Crystal record: MnFeIr4Co2 (Pmmm)

MnFeIr4Co2 was derived from MnIr2Co (P4/mmm) by making a 1 + 1 superlattice of Mn and Fe (100) planes.

VASP relaxed the cell in PBEsol, with PBE PAW potentials (Mn_pv, Fe, Co, Ir), a 500 eV cutoff, Gaussian smearing of 0.1 eV. That geometry also served for the hybrid HSE06 (our DFT code).

Computing times, on virtual CPUs of a shared AMD EPYC server
Method | k-points | One run
PBEsol (VASP) | 10×10×5 | not given
mBEEF (VASP) | 10×10×5 | not given
r2SCAN+rVV10 (our DFT code) | 10×10×5 | 75 s on 2 CPUs
HSE06 (our DFT code) | 10×10×5 | 68 s on 16 CPUs
HISS (our DFT code) | 10×10×5 | 78 s on 16 CPUs
PBEsol+DMFT (w2dynamics) | 10×10×6 | not given
One run is the wall time to compute the 8-atom cell from scratch, at fixed geometry with those k-points, plus any analysis of its bands, orbitals and charges, which differs between methods. DMFT's k-points and times are for primitive cells, which can have fewer atoms, and one run covers its bands and all the iterations of its loop.

The formation energy's elemental references include antiferromagnetic fcc Mn. The anisotropy is the energy with the spins across an axis, as a mean over such directions, less that with them along it. Here that axis is the orthorhombic axis of 3.56 Å. It is the spin-orbit part alone, with no dipolar or shape energy, for a perfectly ordered crystal at 0 K, from the magnetic force theorem on a finer k-mesh than the one listed (in the first method, 18×17×9). In tests on 17 metals, PBEsol gave the measured sign for 16, but came within a factor of two for only 10. HSE06 tends to make a metal's bands too wide and its moments too large, so a GGA is often nearer to measurement. Bulk MnFeIr4Co2 (1 + 1 superlattice) was computed with parallel spins. At its relaxed geometry under PBEsol, one antiparallel start ends about 30 meV per magnetic atom higher, and no other order was tried.

Orthorhombic, Pmmm (No. 47), with a = 3.564 Å, b = 3.725 Å, c = 7.457 Å
Fe 1a (0, 0, 0)
Mn 1c (0, 0, 1/2)
Co 2r (0, 1/2, 0.250)
Ir 1f (1/2, 1/2, 0), 1h (1/2, 1/2, 1/2), 2s (1/2, 0, 0.250)

Formation energy (eV/atom): PBEsol gives −0.069
Spin moment per atom (μB): PBEsol gives 0.60, HSE06 gives 1.29
Volume per atom (Å³): PBEsol gives 12.38
Magnetocrystalline anisotropy (positive for an easy axis), in meV/atom: PBEsol gives −0.637

It has no band gap in PBEsol, and the states at the Fermi level are mainly Co d and Ir d. It has none in HSE06 or HISS either. In our DFT code, PBEsol gives a magnetocrystalline anisotropy (positive for an easy axis) of −0.585 meV/atom. Dynamical mean-field theory (PBEsol+DMFT in w2dynamics; U = 7.3 eV and J = 0.88 eV on Co d; U = 6.6 eV and J = 0.82 eV on Fe d; U = 6 eV and J = 0.76 eV on Mn d) describes the paramagnet at 600 K. Such results depend on U and J. The paramagnet is a metal whose quasiparticles are damped, so its mass enhancement is rough. It has a mass enhancement of 2.6 and unscreened d moments of up to 2.0 μB.

At 0 K, PBEsol in our DFT code finds no imaginary vibration at the zone centre.